Computed properties of YRhH6 (R-3m)

YRhH6 was derived from LaRhH6 (R-3m) by replacing La by Y.

Structure relaxed by PBEsol in our DFT code. Relaxed separately: the hybrid HSE06 (our DFT code) and the machine-learned potential SevenNet-0.

Computing times, on virtual CPUs of a shared AMD EPYC server
Method | k-points | One run
PBEsol (our DFT code) | 7×7×7 | 8.6 s on 1 CPU
r2SCAN (VASP) | 7×7×7 | not given
HSE06 (our DFT code) | 4×4×4 | 19 s on 1 CPU
revM06 (VASP) | 4×4×4 | not given
RPA@r2SCAN (VASP) | n/a | not given
SevenNet-0 | n/a | under 1 s on 1 CPU
One run is the wall time to compute the 8-atom cell from scratch, at fixed geometry with those k-points, plus any analysis of its bands, orbitals and charges, which differs between methods. Semilocal runs correct the energies, forces and stresses of HSE06 (our DFT code) and revM06 (VASP) for a coarse k-mesh, and a single run's time leaves them out. The RPA's time for a cell covers about twenty starts of its program, on the primitive cell and several k-meshes, which count as one run.

The HSE06 k-mesh is coarse, which can put its gap about 0.05 eV off.

The crystal is trigonal (R-3m). Its primitive cell in POSCAR format:
YRhH6
1.0
2.1938 1.2666 3.7838
-2.1938 1.2666 3.7838
0 -2.5332 3.7838
H Rh Y
6 1 1
Direct
0.3992 0.9396 0.3992
0.6008 0.0604 0.6008
0.3992 0.3992 0.9396
0.6008 0.6008 0.0604
0.9396 0.3992 0.3992
0.0604 0.6008 0.6008
0.5 0.5 0.5
0 0 0

Property | Method and value
Band gap (eV) | PBEsol gives 0.88, HSE06 gives 1.91
Formation energy (eV/atom) | PBEsol gives −0.464, HSE06 gives −0.508, SevenNet-0 gives −0.412
Volume per atom (Å³) | PBEsol gives 7.89, HSE06 gives 8.14, SevenNet-0 gives 8.85
Bulk modulus (GPa) | PBEsol gives 84, HSE06 gives 81, SevenNet-0 gives 72
Harmonic-mean electron mass (m_e) | PBEsol gives 0.509, HSE06 gives 0.504
Harmonic-mean hole mass (m_e) | PBEsol gives 0.22, HSE06 gives 0.26

In PBEsol the gap is indirect; the valence edge is mainly H s; the conduction edge is mainly Rh d and Y d. revM06 typically makes a semiconductor's gap 1.3 eV too wide. The hybrid revM06 in the program VASP disagrees on the band gap, giving 3.66 eV.

At 0 K, PBEsol finds no imaginary vibration at the zone centre, though SevenNet-0 finds it unstable, with imaginary vibration at the zone centre (down to 80i cm⁻¹). The RPA's numerical error is about 5 meV per atom in a crystal with a clear gap and 15 in one without, or at times three times that, so it doesn't resolve smaller differences. In RPA@r2SCAN (VASP), at the PBEsol geometry and so with some strain energy, this crystal's formation energy from the elements is −0.364 eV/atom.